Relaxed structures: RuNi3Cu3Al

In RuNi3Cu3Al, every Cu atom was replaced by Ti, Co, Rh or Ag. Each began in the structure of RuNi3Cu3Al, and the atoms and the lattice relaxed within its symmetry.

RuNi3Ti3Al (R3m), unstable to distortion according to a learned potential, relaxed in PBEsol (GPAW):
{"group": "R3m", "cell": {"a": 4.195, "c": 20.973}, "sites": [["Al", "3a", 0, 0, 0.4916], ["Ni", "3a", 0, 0, 0.1277], ["Ni", "3a", 0, 0, 0.2469], ["Ni", "3a", 0, 0, 0.3773], ["Ru", "3a", 0, 0, 0.995], ["Ti", "3a", 0, 0, 0.63], ["Ti", "3a", 0, 0, 0.7502], ["Ti", "3a", 0, 0, 0.8814]]}

RuNi3Co3Al (R3m), spin-polarized, unstable to distortion according to a learned potential, relaxed in PBEsol (GPAW):
{"group": "R3m", "cell": {"a": 3.997, "c": 19.418}, "sites": [["Al", "3a", 0, 0, 0.5008], ["Co", "3a", 0, 0, 0.1276], ["Co", "3a", 0, 0, 0.2539], ["Co", "3a", 0, 0, 0.3788], ["Ni", "3a", 0, 0, 0.6201], ["Ni", "3a", 0, 0, 0.7455], ["Ni", "3a", 0, 0, 0.8722], ["Ru", "3a", 0, 0, 0.0012]]}

RuNi3Rh3Al (R3m), unstable to distortion according to a learned potential, relaxed in PBEsol (GPAW):
{"group": "R3m", "cell": {"a": 4.119, "c": 20.298}, "sites": [["Al", "3a", 0, 0, 0.4916], ["Ni", "3a", 0, 0, 0.1345], ["Ni", "3a", 0, 0, 0.2536], ["Ni", "3a", 0, 0, 0.3735], ["Rh", "3a", 0, 0, 0.6149], ["Rh", "3a", 0, 0, 0.7448], ["Rh", "3a", 0, 0, 0.8779], ["Ru", "3a", 0, 0, 0.0092]]}

RuNi3Ag3Al (R3m), spin-polarized, unstable to distortion according to a learned potential, relaxed in PBEsol (GPAW):
{"group": "R3m", "cell": {"a": 4.243, "c": 20.856}, "sites": [["Ag", "3a", 0, 0, 0.6185], ["Ag", "3a", 0, 0, 0.7485], ["Ag", "3a", 0, 0, 0.8771], ["Al", "3a", 0, 0, 0.4905], ["Ni", "3a", 0, 0, 0.1318], ["Ni", "3a", 0, 0, 0.2526], ["Ni", "3a", 0, 0, 0.37], ["Ru", "3a", 0, 0, 0.011]]}

RuNi3Rh3Al (R3m), held on the lattice of RuNi3Cu3Al, relaxed in r2SCAN (VASP):
{"group": "R3m", "cell": {"a": 4.042, "c": 19.704}, "sites": [["Al", "3a", 0, 0, 0.4914], ["Ni", "3a", 0, 0, 0.1349], ["Ni", "3a", 0, 0, 0.2535], ["Ni", "3a", 0, 0, 0.3742], ["Rh", "3a", 0, 0, 0.6144], ["Rh", "3a", 0, 0, 0.7455], ["Rh", "3a", 0, 0, 0.877], ["Ru", "3a", 0, 0, 0.009]]}

RuNi3Rh3Al (R3m), held on the lattice of RuNi3Cu3Al, relaxed in PBEsol (GPAW):
{"group": "R3m", "cell": {"a": 4.034, "c": 19.674}, "sites": [["Al", "3a", 0, 0, 0.509], ["Ni", "3a", 0, 0, 0.6262], ["Ni", "3a", 0, 0, 0.7461], ["Ni", "3a", 0, 0, 0.865], ["Rh", "3a", 0, 0, 0.1227], ["Rh", "3a", 0, 0, 0.2546], ["Rh", "3a", 0, 0, 0.3854], ["Ru", "3a", 0, 0, 0.9909]]}
